Monoclinic La2Ir2Ga3 from first principles

This crystal was modelled from La2Ir2Al3 (C2/m) by replacing Al by Ga.

We optimised the atoms and lattice with plane-wave r2SCAN in our DFT code, keeping the symmetry. For comparison we relaxed it with the hybrid HISS+SOC (our DFT code), PBEsol (our DFT code) and the machine-learned potential PET-OMAD-S.

Computing times, on virtual CPUs of a shared AMD EPYC server
Method | k-points | One run
r2SCAN (our DFT code) | 11×11×6 | 2.3 min on 1 CPU
PBEsol (our DFT code) | 11×11×6 | 94 s on 1 CPU
r2SCAN+SOC (our DFT code) | 11×11×6 | 70 s on 6 CPUs
HISS+SOC (our DFT code) | 9×9×5 | 3.9 min on 16 CPUs
PET-OMAD-S | n/a | under 1 s on 1 CPU
One run is the wall time to compute the 7-atom cell from scratch, at fixed geometry with those k-points, plus any analysis of its bands, orbitals and charges, which differs between methods.

HISS+SOC tends to make a metal's bands too wide and its moments too large, so a GGA is often nearer to measurement. HISS is a doubly range-separated hybrid on PBE, with exact exchange only at middle range. The density of states is a broadened average over interpolated bands, and can be 20% or more from the value at the Fermi level itself.

Property | r2SCAN | HISS+SOC | PBEsol | PET-OMAD-S
Formation energy (eV/atom) | −0.792 | n/a | −0.715 | −0.754
Volume per atom (Å³) | 20.67 | 20.55 | 20.02 | 20.09
Bulk modulus (GPa) | 108 | n/a | 109 | 103
Density of states within 0.4 eV of E_F (states/eV per atom) | 0.54 | 0.41 | 0.57 | n/a
Shear modulus (GPa) | 36 | n/a | 39 | 32
Debye temperature from elasticity (K) | 232 | n/a | 240 | 217

It has no band gap in r2SCAN. It has none in HISS+SOC either. PBEsol in the program GPAW has no result, as it didn't converge within the allowed steps.

At 0 K, PBEsol finds no imaginary vibration at the zone centre.

data_La2Ir2Ga3
_symmetry_space_group_name_H-M 'C2/m'
_symmetry_Int_Tables_number 12
_cell_length_a 10.716
_cell_length_b 4.147
_cell_length_c 7.322
_cell_angle_alpha 90
_cell_angle_beta 117.2
_cell_angle_gamma 90
loop_
_atom_site_label
_atom_site_fract_x
_atom_site_fract_y
_atom_site_fract_z
Ga1 0 0 0
Ga2 0.1468 0 0.437
La1 0.3579 0 0.2365
Ir1 0.6337 0 0.2024